Relaxed structures: Cd4HgTe5

Films of Cd4HgTe5 with (100) faces were cut to different thicknesses. Each has the bulk's composition, and bare surfaces. Indices refer to the conventional cell of the ordered crystal (Imm2). On the cubic axes of the simpler crystal in which Cd and Hg aren't told apart, (100) is of the type {110}. The in-plane lattice was held at the bulk's, and all atoms relaxed.

Cd4HgTe5 (Imm2), relaxed in PBE (Quantum ESPRESSO):
{"group": "Imm2", "cell": {"a": 4.701, "b": 23.461, "c": 6.625}, "sites": [["Cd", "4d", 0, 0.1003, 0.9997], ["Cd", "4d", 0, 0.2999, 0.0001], ["Hg", "2b", 0, 0.5, 0.9994], ["Te", "2a", 0, 0, 0.2475], ["Te", "4d", 0, 0.2001, 0.2508], ["Te", "4d", 0, 0.3996, 0.2509]]}

The (100) surface of Cd4HgTe5 (Imm2), 4.7 Å film, relaxed in PBE (Quantum ESPRESSO):
20
Lattice="6.6248 0 0 0 23.4607 0 0 0 15.3473" pbc="T T F"
Te 4.733 2.343 6.248
Te 4.716 11.73 6.22
Te 4.733 21.118 6.248
Te 4.734 7.039 6.25
Te 4.734 16.422 6.25
Hg 3.531 0 7.316
Cd 3.563 4.69 7.309
Cd 3.55 9.386 7.296
Cd 3.55 14.074 7.296
Cd 3.563 18.771 7.309
Cd 0.25 7.041 8.038
Hg 0.219 11.73 8.031
Cd 0.25 16.42 8.038
Cd 0.237 2.344 8.051
Cd 0.237 21.117 8.051
Te 1.404 0 9.127
Te 1.422 4.692 9.097
Te 1.421 9.387 9.099
Te 1.421 14.073 9.099
Te 1.422 18.769 9.097

The (100) surface of Cd4HgTe5 (Imm2), 7.0 Å film, relaxed in PBE (Quantum ESPRESSO):
30
Lattice="6.6248 0 0 0 23.4607 0 0 0 17.6946" pbc="T T F"
Te 4.982 2.363 6.323
Te 4.976 7.05 6.323
Te 4.936 11.73 6.28
Te 4.976 16.411 6.323
Te 4.982 21.097 6.323
Hg 3.614 0 7.013
Cd 3.589 4.704 7.009
Cd 3.552 9.375 6.997
Cd 3.552 14.086 6.997
Cd 3.589 18.756 7.009
Te 1.433 0 8.847
Cd 6.349 2.353 8.847
Te 1.441 4.706 8.847
Cd 6.35 7.062 8.847
Te 1.421 9.419 8.847
Hg 6.165 11.73 8.847
Te 1.421 14.041 8.847
Cd 6.35 16.398 8.847
Te 1.441 18.754 8.847
Cd 6.349 21.108 8.847
Hg 3.614 0 10.682
Cd 3.589 4.704 10.686
Cd 3.552 9.375 10.697
Cd 3.552 14.086 10.697
Cd 3.589 18.756 10.686
Te 4.982 2.363 11.372
Te 4.976 7.05 11.371
Te 4.936 11.73 11.415
Te 4.976 16.411 11.371
Te 4.982 21.097 11.372

The (100) surface of Cd4HgTe5 (Imm2), 9.4 Å film, relaxed in PBE (Quantum ESPRESSO):
40
Lattice="6.6248 0 0 0 23.4607 0 0 0 20.0419" pbc="T T F"
Te 4.938 2.358 6.248
Te 4.907 11.73 6.24
Te 4.938 21.103 6.248
Te 4.952 7.045 6.272
Te 4.952 16.416 6.272
Hg 3.636 0 7.108
Cd 3.643 4.701 7.126
Cd 3.63 9.375 7.136
Cd 3.63 14.086 7.136
Cd 3.643 18.76 7.126
Cd 6.48 2.336 8.625
Hg 6.473 11.73 8.593
Cd 6.48 21.125 8.625
Cd 6.476 7.041 8.661
Cd 6.476 16.419 8.661
Te 1.508 0 8.961
Te 1.509 4.69 8.957
Te 1.516 9.382 8.984
Te 1.516 14.079 8.984
Te 1.509 18.77 8.957
Te 4.828 2.349 11.057
Te 4.821 7.04 11.085
Te 4.821 11.73 11.081
Te 4.821 16.421 11.085
Te 4.828 21.112 11.057
Hg 3.161 0 11.449
Cd 3.163 4.689 11.381
Cd 3.167 9.395 11.417
Cd 3.167 14.066 11.417
Cd 3.163 18.772 11.381
Cd 0.317 2.356 12.906
Cd 0.331 7.03 12.916
Hg 0.324 11.73 12.934
Cd 0.331 16.431 12.916
Cd 0.317 21.105 12.906
Te 1.594 0 13.802
Te 1.64 4.685 13.77
Te 1.626 9.373 13.794
Te 1.626 14.088 13.794
Te 1.64 18.775 13.77
